Relaxed structures from a DFT study of Ni on Zr's site in ZrO2 (Pca21)

They can include metastable forms and reference structures, such as a clean host or a free molecule. Learned potentials proposed many of the starting structures, and made any amorphous part.

A periodic cell (NiO64Zr31, charge -3, atomic moments summing to 1 μB), relaxed in r2SCAN:
96
Lattice="10.5722 0 0 5.2861 -10.1442 0 5.2861 0 -10.1948" pbc="T T T"
Ni 10.936 -8.598 -9.938
O 14.621 -9.961 -8.97
O 19.857 -9.919 -8.978
O 11.951 -0.213 -8.972
O 6.693 -0.118 -8.958
O 11.963 -5.305 -8.888
O 17.261 -5.276 -8.913
O 9.326 -4.853 -8.925
O 14.621 -4.888 -8.914
O 16.541 -7.978 -8.364
O 13.857 -7.263 -8.351
O 5.993 -2.862 -8.381
O 11.278 -2.905 -8.368
O 8.622 -2.177 -8.357
O 13.927 -2.191 -8.37
O 8.612 -7.213 -8.305
Zr 5.122 -1.088 -7.765
Zr 18.364 -8.99 -7.736
Zr 15.687 -6.259 -7.664
Zr 7.752 -3.89 -7.671
Zr 13.056 -3.896 -7.656
Zr 10.397 -1.184 -7.706
Zr 13.022 -8.986 -7.641
O 11.166 -8.116 -7.594
Zr 10.385 -6.273 -7.586
O 14.471 -9.97 -6.429
O 9.18 -9.94 -6.42
O 6.486 -5.265 -6.37
O 9.146 -4.887 -6.375
O 14.437 -4.879 -6.368
O 6.56 -0.288 -6.386
O 11.829 -0.207 -6.446
O 11.811 -5.282 -6.336
O 7.259 -7.973 -5.845
O 15.18 -7.246 -5.835
O 7.247 -2.928 -5.802
O 12.52 -2.894 -5.82
O 4.594 -2.18 -5.848
O 9.89 -2.193 -5.848
O 12.672 -8.068 -5.562
O 9.874 -7.147 -5.615
Zr 16.047 -8.978 -5.173
Zr 10.784 -8.918 -5.204
Zr 8.061 -6.266 -5.066
Zr 13.411 -6.255 -5.057
Zr 5.443 -3.873 -5.098
Zr 10.74 -3.885 -5.082
Zr 8.108 -1.195 -5.128
Zr 13.41 -1.171 -5.148
O 9.355 -9.941 -3.886
O 14.647 -9.941 -3.898
O 6.701 -0.207 -3.853
O 11.979 -0.175 -3.918
O 12.006 -5.258 -3.806
O 6.725 -5.232 -3.8
O 9.359 -4.874 -3.812
O 14.66 -4.903 -3.81
O 5.986 -7.948 -3.356
O 5.984 -2.868 -3.272
O 11.274 -2.886 -3.262
O 3.347 -2.188 -3.308
O 8.645 -2.213 -3.328
O 11.239 -7.983 -3.233
O 8.591 -7.235 -3.208
O 13.916 -7.228 -3.195
Zr 7.707 -8.987 -2.555
Zr 13.051 -8.98 -2.594
Zr 10.389 -6.278 -2.558
Zr 5.114 -1.145 -2.599
Zr 5.131 -6.324 -2.469
Zr 7.773 -3.869 -2.545
Zr 13.049 -3.877 -2.54
Zr 10.415 -1.128 -2.534
O 14.308 -10.109 -1.436
O 1.391 -0.391 -1.424
O 9.18 -9.913 -1.311
O 11.788 -5.285 -1.278
O 6.498 -5.227 -1.254
O 3.862 -4.855 -1.277
O 9.131 -4.889 -1.269
O 6.465 -0.184 -1.308
O 7.225 -7.938 -0.804
O 12.521 -7.991 -0.701
O 4.588 -7.198 -0.674
O 9.874 -7.232 -0.683
O 1.961 -2.949 -0.677
O 7.211 -2.869 -0.72
O 4.56 -2.173 -0.742
O 9.876 -2.22 -0.73
Zr 2.761 -1.135 -0.051
Zr 10.725 -8.963 -0.045
Zr 8.039 -6.296 -0.021
Zr 13.43 -6.288 -0.016
Zr 5.423 -3.873 -0.013
Zr 10.738 -3.908 -0.008
Zr 8.118 -1.141 -0.04

A periodic cell (NiO64Zr31, charge +1, atomic moments summing to 1 μB), relaxed in r2SCAN:
96
Lattice="10.5722 0 0 5.2861 -10.1442 0 5.2861 0 -10.1948" pbc="T T T"
Zr 13.408 -6.11 -10.161
Zr 10.72 -3.894 -10.193
Zr 15.998 -3.837 -10.182
Zr 18.514 -6.208 -10.096
Ni 11.075 -9.144 -9.849
O 19.974 -9.971 -8.977
O 14.648 -9.943 -8.938
O 11.971 -5.261 -8.891
O 17.25 -5.212 -8.872
O 9.326 -4.862 -8.902
O 14.618 -4.861 -8.898
O 6.734 -0.217 -8.863
O 11.997 -0.153 -8.921
O 16.608 -7.881 -8.446
O 8.689 -7.266 -8.448
O 13.921 -7.253 -8.405
O 5.989 -2.861 -8.354
O 11.27 -2.873 -8.398
O 8.624 -2.155 -8.378
O 11.288 -8.03 -8.294
O 13.901 -2.183 -8.341
Zr 18.388 -8.963 -7.702
Zr 5.088 -1.165 -7.657
Zr 10.417 -1.175 -7.661
Zr 13.09 -8.929 -7.596
Zr 10.401 -6.262 -7.638
Zr 15.681 -6.254 -7.617
Zr 13.023 -3.861 -7.607
Zr 7.772 -3.84 -7.609
O 9.143 -9.951 -6.382
O 14.455 -9.965 -6.384
O 6.479 -5.246 -6.353
O 9.125 -4.91 -6.36
O 6.512 -0.188 -6.36
O 11.806 -0.196 -6.377
O 11.762 -5.257 -6.332
O 14.405 -4.888 -6.347
O 7.217 -7.941 -5.913
O 9.849 -2.212 -5.866
O 12.515 -7.95 -5.793
O 9.849 -7.277 -5.839
O 15.125 -7.277 -5.85
O 7.212 -2.878 -5.804
O 12.482 -2.882 -5.807
O 4.552 -2.18 -5.815
Zr 10.731 -8.967 -5.108
Zr 16.031 -8.968 -5.138
Zr 8.076 -6.28 -5.107
Zr 13.366 -6.245 -5.064
Zr 5.433 -3.863 -5.106
Zr 10.711 -3.872 -5.056
Zr 8.099 -1.172 -5.103
Zr 13.368 -1.19 -5.109
O 14.649 -9.945 -3.863
O 9.328 -9.957 -3.831
O 12.005 -5.263 -3.778
O 6.706 -5.245 -3.82
O 9.345 -4.911 -3.809
O 14.65 -4.87 -3.802
O 6.697 -0.201 -3.819
O 11.982 -0.205 -3.798
O 6.055 -7.918 -3.402
O 11.27 -7.939 -3.289
O 8.626 -7.289 -3.289
O 5.99 -2.872 -3.277
O 3.333 -2.203 -3.273
O 8.668 -2.21 -3.322
O 13.996 -7.275 -3.238
O 11.281 -2.891 -3.226
Zr 7.74 -8.999 -2.607
Zr 13.048 -8.972 -2.571
Zr 10.383 -6.266 -2.554
Zr 5.2 -6.238 -2.641
Zr 7.764 -3.847 -2.557
Zr 5.109 -1.182 -2.564
Zr 13.042 -3.896 -2.522
Zr 10.377 -1.132 -2.497
O 14.255 -10.106 -1.401
O 9.076 -9.948 -1.276
O 6.501 -5.232 -1.273
O 9.142 -4.838 -1.258
O 6.401 -0.154 -1.26
O 11.726 -5.262 -1.227
O 3.867 -5.152 -1.238
O 1.177 -0.121 -1.18
O 6.988 -7.769 -0.817
O 9.719 -7.298 -0.757
O 4.527 -2.249 -0.773
O 12.569 -7.923 -0.743
O 5.502 -7.666 -0.748
O 1.95 -2.919 -0.702
O 7.201 -2.865 -0.735
O 9.861 -2.185 -0.71
Zr 10.717 -8.941 -0.009
Zr 2.804 -1.195 -0.022
Zr 8.08 -1.153 -0.008

A periodic cell (NiO64Zr31, charge +2), relaxed in HSE06:
96
Lattice="10.5722 0 0 5.2861 -10.1442 0 5.2861 0 -10.1948" pbc="T T T"
Zr 16.022 -8.932 -10.173
Zr 18.506 -6.2 -10.095
Zr 13.428 -6.107 -10.137
Ni 11.106 -9.137 -9.809
O 20.205 -9.995 -9.076
O 14.732 -9.977 -8.922
O 11.977 -5.251 -8.884
O 17.26 -5.194 -8.874
O 9.343 -4.872 -8.901
O 14.619 -4.865 -8.908
O 6.822 -0.152 -8.865
O 12.117 -0.089 -8.905
O 8.696 -7.273 -8.464
O 16.611 -7.846 -8.444
O 13.924 -7.262 -8.418
O 6.025 -2.833 -8.403
O 11.305 -2.837 -8.443
O 8.653 -2.174 -8.391
O 13.941 -2.153 -8.357
O 11.267 -8.069 -8.306
Zr 13.129 -8.913 -7.558
Zr 18.366 -8.891 -7.63
Zr 10.386 -6.248 -7.625
Zr 15.678 -6.24 -7.6
Zr 7.777 -3.839 -7.606
Zr 13.022 -3.834 -7.607
Zr 5.149 -1.187 -7.637
Zr 10.443 -1.185 -7.631
O 9.133 -9.965 -6.424
O 14.445 -9.979 -6.365
O 9.111 -4.928 -6.366
O 14.388 -4.889 -6.355
O 6.516 -0.169 -6.354
O 6.463 -5.226 -6.35
O 11.744 -5.224 -6.338
O 11.781 -0.162 -6.349
O 7.183 -7.913 -5.893
O 9.815 -7.299 -5.867
O 15.1 -7.295 -5.87
O 9.833 -2.232 -5.886
O 12.479 -7.911 -5.833
O 7.189 -2.854 -5.84
O 12.463 -2.845 -5.847
O 4.544 -2.185 -5.835
Zr 10.728 -8.963 -5.111
Zr 16.007 -8.958 -5.098
Zr 8.076 -6.267 -5.089
Zr 13.358 -6.235 -5.065
Zr 5.433 -3.849 -5.097
Zr 8.097 -1.183 -5.087
Zr 13.369 -1.183 -5.114
Zr 10.712 -3.864 -5.045
O 14.652 -9.969 -3.854
O 9.324 -9.956 -3.84
O 6.703 -5.235 -3.818
O 12.016 -5.246 -3.785
O 9.356 -4.939 -3.813
O 14.651 -4.88 -3.816
O 6.695 -0.189 -3.817
O 11.995 -0.194 -3.776
O 6.052 -7.918 -3.353
O 11.268 -7.923 -3.32
O 8.612 -7.303 -3.279
O 13.997 -7.292 -3.269
O 6.002 -2.861 -3.29
O 11.294 -2.878 -3.255
O 3.346 -2.216 -3.309
O 8.675 -2.243 -3.348
Zr 5.176 -6.226 -2.655
Zr 7.746 -9.011 -2.6
Zr 13.027 -8.969 -2.566
Zr 7.765 -3.856 -2.553
Zr 5.1 -1.188 -2.56
Zr 10.378 -6.278 -2.543
Zr 13.037 -3.884 -2.531
Zr 10.361 -1.144 -2.487
O 8.916 -0.008 -1.42
O 9.031 -9.981 -1.272
O 6.511 -5.278 -1.266
O 9.138 -4.861 -1.261
O 11.721 -5.251 -1.235
O 3.863 -5.164 -1.245
O 6.362 -0.141 -1.248
O 1.105 -0.109 -1.128
O 12.556 -7.898 -0.768
O 9.694 -7.327 -0.765
O 7.191 -2.872 -0.76
O 4.521 -2.283 -0.795
O 9.831 -2.229 -0.752
O 5.426 -7.677 -0.692
O 1.931 -2.895 -0.739
O 6.834 -7.864 -0.611
Zr 5.444 -3.909 0
Zr 10.72 -3.842 -0.001
Zr 2.831 -1.229 -0.003
Zr 8.081 -1.19 -0.014

A periodic cell (NiO64Zr31, charge +1, net moment 1 μB), relaxed in HSE06:
96
Lattice="10.5722 0 0 5.2861 -10.1442 0 5.2861 0 -10.1948" pbc="T T T"
Zr 16.03 -8.948 -10.171
Zr 10.745 -3.907 -10.189
Zr 8.104 -1.224 -10.191
Zr 18.591 -6.251 -10.101
Zr 13.385 -6.238 -10.143
Ni 11.084 -8.996 -9.917
O 20.161 -9.935 -9.085
O 14.72 -9.973 -8.92
O 12.019 -5.234 -8.883
O 17.301 -5.207 -8.89
O 9.379 -4.88 -8.896
O 14.656 -4.883 -8.903
O 6.787 -0.059 -8.949
O 12.1 -0.116 -8.906
O 11.277 -7.96 -8.378
O 16.611 -7.878 -8.418
O 13.955 -7.245 -8.351
O 6.044 -2.809 -8.43
O 11.315 -2.834 -8.432
O 8.654 -2.166 -8.391
O 13.959 -2.153 -8.382
O 8.651 -7.223 -8.345
Zr 5.142 -1.151 -7.687
Zr 13.117 -8.911 -7.603
Zr 18.372 -8.904 -7.636
Zr 10.406 -6.233 -7.601
Zr 15.704 -6.235 -7.606
Zr 7.779 -3.849 -7.612
Zr 13.055 -3.84 -7.62
Zr 10.454 -1.176 -7.633
O 9.148 -9.953 -6.423
O 14.449 -9.955 -6.379
O 6.48 -5.212 -6.35
O 9.12 -4.903 -6.351
O 14.404 -4.883 -6.352
O 6.52 -0.16 -6.401
O 11.765 -5.211 -6.339
O 11.794 -0.156 -6.346
O 7.207 -7.919 -5.857
O 12.488 -7.911 -5.852
O 12.482 -2.835 -5.851
O 4.561 -2.176 -5.859
O 9.85 -2.212 -5.882
O 9.845 -7.276 -5.82
O 15.138 -7.27 -5.827
O 7.199 -2.848 -5.849
Zr 10.732 -8.969 -5.104
Zr 16.028 -8.952 -5.085
Zr 8.089 -6.264 -5.07
Zr 13.372 -6.24 -5.077
Zr 5.436 -3.836 -5.093
Zr 8.107 -1.178 -5.111
Zr 13.383 -1.168 -5.096
Zr 10.729 -3.854 -5.05
O 14.654 -9.971 -3.863
O 9.353 -9.966 -3.838
O 6.711 -5.242 -3.803
O 12.025 -5.246 -3.793
O 9.371 -4.928 -3.808
O 14.661 -4.89 -3.814
O 6.71 -0.191 -3.841
O 12.01 -0.181 -3.756
O 8.669 -2.254 -3.364
O 6.02 -7.921 -3.307
O 11.272 -7.935 -3.309
O 13.966 -7.287 -3.271
O 6.006 -2.868 -3.288
O 11.298 -2.873 -3.271
O 3.361 -2.231 -3.324
O 8.606 -7.286 -3.235
Zr 13.03 -8.976 -2.574
Zr 5.149 -6.243 -2.622
Zr 5.094 -1.191 -2.558
Zr 7.706 -8.963 -2.484
Zr 10.392 -6.275 -2.536
Zr 7.778 -3.872 -2.547
Zr 13.044 -3.892 -2.529
Zr 10.367 -1.151 -2.506
O 8.915 -0.024 -1.437
O 9.051 -10.035 -1.28
O 9.105 -4.918 -1.255
O 6.376 -0.149 -1.26
O 6.464 -5.332 -1.235
O 11.741 -5.248 -1.24
O 3.845 -5.096 -1.248
O 1.038 -0.059 -1.167
O 1.914 -2.86 -0.767
O 7.193 -2.883 -0.766
O 4.524 -2.285 -0.782
O 9.823 -2.256 -0.771
O 12.58 -7.927 -0.746
O 9.821 -7.31 -0.742
O 4.771 -7.671 -0.613
O 7.202 -8.035 -0.529
Zr 10.714 -3.874 -0.001
Zr 8.089 -1.188 -0.023

A periodic cell (NiO64Zr31), relaxed in HSE06:
96
Lattice="10.5722 0 0 5.2861 -10.1442 0 5.2861 0 -10.1948" pbc="T T T"
Zr 16.007 -8.947 -10.181
Zr 10.745 -3.895 -10.189
Zr 8.074 -1.203 -10.188
Zr 18.715 -6.35 -10.144
Zr 13.375 -6.229 -10.149
Ni 11.032 -8.881 -9.96
O 20.106 -9.879 -9.081
O 6.74 -0.021 -8.983
O 14.682 -9.969 -8.92
O 12.029 -5.219 -8.88
O 17.326 -5.238 -8.911
O 9.392 -4.873 -8.882
O 14.666 -4.877 -8.903
O 12.064 -0.135 -8.917
O 11.275 -7.929 -8.397
O 16.59 -7.912 -8.393
O 13.949 -7.241 -8.356
O 6.044 -2.806 -8.44
O 11.315 -2.833 -8.419
O 8.639 -2.171 -8.397
O 13.953 -2.142 -8.369
O 8.644 -7.228 -8.319
Zr 18.365 -8.927 -7.653
Zr 5.134 -1.131 -7.713
Zr 13.101 -8.916 -7.624
Zr 10.407 -6.217 -7.607
Zr 15.717 -6.241 -7.624
Zr 7.768 -3.875 -7.631
Zr 13.061 -3.844 -7.615
Zr 10.433 -1.177 -7.646
O 9.151 -9.958 -6.425
O 14.437 -9.962 -6.385
O 6.479 -5.229 -6.353
O 6.516 -0.163 -6.415
O 11.793 -0.168 -6.361
O 11.766 -5.211 -6.347
O 9.117 -4.904 -6.347
O 14.412 -4.889 -6.344
O 12.491 -7.916 -5.86
O 4.575 -2.189 -5.863
O 9.856 -2.213 -5.887
O 7.216 -7.939 -5.845
O 9.857 -7.272 -5.814
O 15.142 -7.285 -5.839
O 7.201 -2.866 -5.848
O 12.491 -2.846 -5.842
Zr 10.736 -8.966 -5.108
Zr 16.027 -8.966 -5.094
Zr 8.083 -6.27 -5.064
Zr 13.395 -6.252 -5.065
Zr 5.437 -3.865 -5.072
Zr 10.728 -3.86 -5.051
Zr 8.104 -1.197 -5.111
Zr 13.397 -1.179 -5.105
O 14.662 -9.983 -3.867
O 9.358 -9.974 -3.841
O 12.027 -5.253 -3.81
O 6.73 -5.249 -3.798
O 9.383 -4.939 -3.805
O 14.675 -4.93 -3.783
O 6.718 -0.192 -3.843
O 12.017 -0.195 -3.78
O 8.67 -2.268 -3.372
O 6.008 -7.942 -3.305
O 11.265 -7.946 -3.312
O 13.941 -7.3 -3.269
O 6.006 -2.869 -3.284
O 11.295 -2.882 -3.277
O 3.367 -2.243 -3.329
O 8.602 -7.292 -3.234
Zr 13.028 -8.982 -2.554
Zr 5.092 -1.198 -2.558
Zr 7.694 -8.973 -2.495
Zr 5.134 -6.332 -2.483
Zr 10.401 -6.282 -2.532
Zr 7.773 -3.891 -2.549
Zr 13.053 -3.913 -2.54
Zr 10.37 -1.163 -2.505
O 8.894 -0.061 -1.451
O 9.038 -10.029 -1.282
O 11.766 -5.256 -1.266
O 9.124 -4.913 -1.254
O 6.36 -0.156 -1.266
O 6.5 -5.283 -1.239
O 3.85 -5.01 -1.232
O 1.016 -0.029 -1.207
O 7.193 -2.87 -0.766
O 1.913 -2.842 -0.785
O 4.529 -2.256 -0.763
O 9.836 -2.26 -0.754
O 12.489 -7.947 -0.746
O 9.802 -7.302 -0.739
O 7.19 -8.01 -0.56
O 4.677 -7.469 -0.63
Zr 10.747 -3.895 -0.012
Zr 8.085 -1.19 -0.019

A periodic cell (NiO64Zr31, charge -1, net moment 1 μB), relaxed in HSE06:
96
Lattice="10.5722 0 0 5.2861 -10.1442 0 5.2861 0 -10.1948" pbc="T T T"
Zr 13.362 -6.265 -10.166
Zr 10.735 -3.883 -10.19
Zr 18.69 -6.319 -10.146
Ni 10.881 -8.778 -9.91
O 19.989 -9.833 -9.026
O 6.665 -0.022 -9.011
O 14.635 -9.961 -8.94
O 12.016 -5.22 -8.894
O 17.296 -5.24 -8.896
O 9.368 -4.852 -8.891
O 14.651 -4.874 -8.897
O 12.018 -0.155 -8.95
O 16.573 -7.927 -8.39
O 13.937 -7.247 -8.358
O 6.011 -2.815 -8.408
O 11.296 -2.846 -8.403
O 8.609 -2.151 -8.368
O 13.935 -2.128 -8.378
O 8.623 -7.206 -8.299
O 11.3 -7.886 -8.177
Zr 18.349 -8.939 -7.68
Zr 10.403 -1.17 -7.669
Zr 5.125 -1.105 -7.728
Zr 13.051 -8.922 -7.637
Zr 10.4 -6.207 -7.588
Zr 15.704 -6.242 -7.629
Zr 7.758 -3.861 -7.638
Zr 13.061 -3.848 -7.629
O 14.444 -9.956 -6.395
O 9.158 -9.943 -6.418
O 6.515 -0.178 -6.415
O 11.797 -0.166 -6.415
O 6.476 -5.225 -6.35
O 11.781 -5.214 -6.34
O 9.115 -4.881 -6.336
O 14.411 -4.883 -6.346
O 4.583 -2.186 -5.865
O 9.873 -2.199 -5.866
O 12.544 -7.96 -5.756
O 7.223 -7.937 -5.842
O 15.16 -7.261 -5.824
O 9.87 -7.242 -5.753
O 7.211 -2.87 -5.827
O 12.499 -2.85 -5.839
Zr 10.755 -8.95 -5.11
Zr 16.036 -8.97 -5.123
Zr 8.087 -6.271 -5.059
Zr 13.403 -6.256 -5.057
Zr 5.441 -3.863 -5.076
Zr 10.738 -3.864 -5.053
Zr 8.114 -1.19 -5.118
Zr 13.407 -1.175 -5.127
O 14.661 -9.975 -3.872
O 12.01 -0.161 -3.887
O 9.365 -9.982 -3.847
O 6.735 -5.254 -3.79
O 12.031 -5.252 -3.801
O 9.385 -4.927 -3.798
O 14.684 -4.929 -3.784
O 6.722 -0.196 -3.848
O 8.668 -2.26 -3.36
O 5.994 -7.964 -3.281
O 11.265 -7.965 -3.272
O 6.006 -2.873 -3.277
O 11.305 -2.889 -3.263
O 3.367 -2.233 -3.323
O 8.602 -7.288 -3.222
O 13.94 -7.286 -3.232
Zr 13.05 -8.993 -2.558
Zr 5.111 -1.188 -2.565
Zr 7.704 -9.016 -2.511
Zr 5.137 -6.323 -2.478
Zr 10.39 -6.29 -2.529
Zr 7.778 -3.885 -2.541
Zr 13.061 -3.905 -2.519
Zr 10.413 -1.165 -2.524
O 14.298 -10.135 -1.421
O 1.335 -0.355 -1.381
O 9.153 -9.96 -1.281
O 11.761 -5.281 -1.263
O 9.116 -4.917 -1.254
O 6.441 -0.179 -1.288
O 6.492 -5.264 -1.241
O 3.853 -4.988 -1.241
O 7.204 -2.863 -0.751
O 4.537 -2.227 -0.765
O 12.494 -7.96 -0.731
O 9.806 -7.29 -0.716
O 1.963 -2.945 -0.7
O 9.858 -2.246 -0.745
O 7.122 -8.003 -0.616
O 4.62 -7.368 -0.58
Zr 10.73 -8.966 -0.014
Zr 10.749 -3.901 0
Zr 2.769 -1.168 -0.046
Zr 8.105 -1.165 -0.04

A periodic cell (NiO64Zr31, charge -2, net moment 2 μB), relaxed in HSE06:
96
Lattice="10.5722 0 0 5.2861 -10.1442 0 5.2861 0 -10.1948" pbc="T T T"
Zr 18.706 -6.3 -10.186
Zr 16.033 -3.904 -10.188
Ni 10.834 -8.782 -9.95
O 19.901 -9.936 -8.956
O 14.634 -9.968 -8.936
O 17.29 -5.251 -8.904
O 12.01 -5.243 -8.911
O 9.366 -4.874 -8.91
O 14.654 -4.888 -8.903
O 6.714 -0.154 -8.914
O 11.984 -0.184 -8.945
O 16.572 -7.95 -8.383
O 13.935 -7.273 -8.386
O 6.002 -2.853 -8.388
O 11.293 -2.869 -8.384
O 8.636 -2.196 -8.368
O 13.937 -2.189 -8.372
O 8.629 -7.235 -8.332
O 11.301 -7.908 -8.192
Zr 18.357 -8.971 -7.694
Zr 10.395 -1.183 -7.672
Zr 5.121 -1.125 -7.707
Zr 13.036 -8.955 -7.648
Zr 15.702 -6.259 -7.648
Zr 10.398 -6.233 -7.612
Zr 7.755 -3.88 -7.645
Zr 13.058 -3.878 -7.642
O 9.153 -9.951 -6.39
O 14.437 -9.973 -6.392
O 6.474 -5.242 -6.36
O 11.779 -5.233 -6.352
O 14.415 -4.896 -6.359
O 6.499 -0.18 -6.372
O 11.798 -0.183 -6.41
O 9.118 -4.889 -6.348
O 9.874 -2.201 -5.852
O 12.537 -7.967 -5.761
O 7.231 -7.945 -5.847
O 15.153 -7.272 -5.842
O 9.874 -7.25 -5.771
O 7.217 -2.874 -5.829
O 12.507 -2.868 -5.828
O 4.579 -2.197 -5.84
Zr 10.749 -8.954 -5.094
Zr 16.044 -8.97 -5.13
Zr 8.087 -6.271 -5.073
Zr 13.401 -6.262 -5.071
Zr 5.447 -3.879 -5.08
Zr 10.738 -3.872 -5.07
Zr 8.109 -1.192 -5.105
Zr 13.402 -1.179 -5.113
O 14.669 -9.968 -3.862
O 12.009 -0.158 -3.873
O 9.374 -9.985 -3.835
O 6.755 -5.228 -3.813
O 12.027 -5.248 -3.814
O 9.39 -4.913 -3.809
O 14.673 -4.92 -3.8
O 6.733 -0.19 -3.825
O 11.269 -7.959 -3.269
O 5.997 -7.939 -3.319
O 8.632 -7.278 -3.258
O 13.923 -7.282 -3.263
O 5.997 -2.864 -3.28
O 11.292 -2.878 -3.272
O 3.356 -2.213 -3.299
O 8.657 -2.242 -3.342
Zr 7.707 -8.973 -2.506
Zr 13.056 -8.985 -2.546
Zr 5.112 -6.322 -2.467
Zr 10.402 -6.276 -2.542
Zr 7.772 -3.879 -2.545
Zr 13.052 -3.89 -2.53
Zr 5.113 -1.181 -2.55
Zr 10.417 -1.155 -2.517
O 14.302 -10.128 -1.399
O 1.315 -0.315 -1.355
O 9.147 -9.944 -1.276
O 11.775 -5.268 -1.274
O 6.482 -5.232 -1.261
O 3.846 -4.89 -1.258
O 9.122 -4.91 -1.269
O 6.444 -0.169 -1.281
O 12.496 -7.969 -0.724
O 7.202 -7.925 -0.742
O 4.545 -7.259 -0.708
O 9.859 -7.263 -0.722
O 1.945 -2.919 -0.703
O 7.203 -2.862 -0.746
O 4.552 -2.197 -0.744
O 9.862 -2.24 -0.734
Zr 10.722 -8.962 -0.011
Zr 8.072 -6.278 -0.003
Zr 5.443 -3.871 -0.001
Zr 2.76 -1.153 -0.022
Zr 8.104 -1.168 -0.012

A periodic cell (NiO64Zr31, charge -3, net moment 1 μB), relaxed in HSE06:
96
Lattice="10.5722 0 0 5.2861 -10.1442 0 5.2861 0 -10.1948" pbc="T T T"
Zr 16.031 -3.906 -10.177
Zr 13.394 -1.163 -10.19
Ni 10.88 -8.016 -9.819
O 14.63 -9.986 -8.936
O 19.807 -10.021 -8.885
O 17.29 -5.277 -8.912
O 12.014 -5.243 -8.897
O 9.358 -4.896 -8.939
O 14.661 -4.924 -8.915
O 11.946 -0.209 -8.945
O 6.779 -0.299 -8.813
O 16.564 -7.974 -8.377
O 8.642 -7.269 -8.378
O 13.904 -7.303 -8.399
O 5.993 -2.896 -8.366
O 11.298 -2.884 -8.381
O 13.955 -2.26 -8.393
O 8.673 -2.248 -8.372
O 11.274 -8.028 -7.94
Zr 18.363 -9.005 -7.708
Zr 15.697 -6.283 -7.659
Zr 7.749 -3.896 -7.66
Zr 10.393 -1.203 -7.677
Zr 5.127 -1.113 -7.713
Zr 13.033 -9.012 -7.632
Zr 10.395 -6.255 -7.614
Zr 13.066 -3.89 -7.638
O 14.445 -9.999 -6.386
O 9.165 -9.949 -6.363
O 6.476 -5.259 -6.369
O 9.124 -4.909 -6.372
O 14.425 -4.907 -6.379
O 11.809 -0.2 -6.412
O 11.78 -5.254 -6.346
O 6.506 -0.221 -6.315
O 7.239 -7.953 -5.865
O 15.155 -7.28 -5.862
O 7.233 -2.89 -5.828
O 12.512 -2.879 -5.819
O 4.573 -2.206 -5.845
O 9.877 -2.214 -5.843
O 12.572 -8.006 -5.699
O 9.872 -7.237 -5.742
Zr 16.051 -8.973 -5.139
Zr 10.765 -8.949 -5.099
Zr 8.088 -6.289 -5.077
Zr 13.386 -6.268 -5.094
Zr 5.455 -3.872 -5.108
Zr 10.74 -3.88 -5.068
Zr 8.108 -1.195 -5.082
Zr 13.411 -1.179 -5.107
O 14.686 -9.964 -3.857
O 12.014 -0.146 -3.884
O 9.39 -9.989 -3.829
O 6.753 -5.215 -3.825
O 12.021 -5.244 -3.813
O 9.383 -4.909 -3.818
O 14.661 -4.896 -3.837
O 6.752 -0.178 -3.793
O 6.011 -7.916 -3.368
O 11.27 -7.958 -3.251
O 8.639 -7.278 -3.268
O 13.914 -7.265 -3.324
O 5.994 -2.852 -3.299
O 11.284 -2.868 -3.27
O 3.353 -2.201 -3.292
O 8.656 -2.244 -3.334
Zr 7.698 -8.971 -2.505
Zr 13.078 -8.955 -2.526
Zr 5.102 -6.281 -2.549
Zr 10.395 -6.279 -2.545
Zr 7.764 -3.871 -2.543
Zr 13.039 -3.871 -2.537
Zr 5.126 -1.169 -2.54
Zr 10.419 -1.141 -2.487
O 1.372 -0.358 -1.385
O 8.99 -0.013 -1.408
O 9.154 -9.918 -1.27
O 11.777 -5.269 -1.276
O 6.46 -5.224 -1.27
O 9.118 -4.897 -1.278
O 3.845 -4.845 -1.284
O 6.439 -0.158 -1.269
O 4.424 -7.26 -0.929
O 7.218 -7.865 -0.812
O 7.196 -2.863 -0.751
O 12.475 -7.961 -0.717
O 9.862 -7.248 -0.72
O 1.943 -2.933 -0.688
O 4.559 -2.183 -0.742
O 9.871 -2.242 -0.724
Zr 10.709 -8.961 -0.013
Zr 8.071 -6.264 -0.005
Zr 13.415 -6.275 -0.028
Zr 5.434 -3.864 -0.009
Zr 2.749 -1.15 -0.018
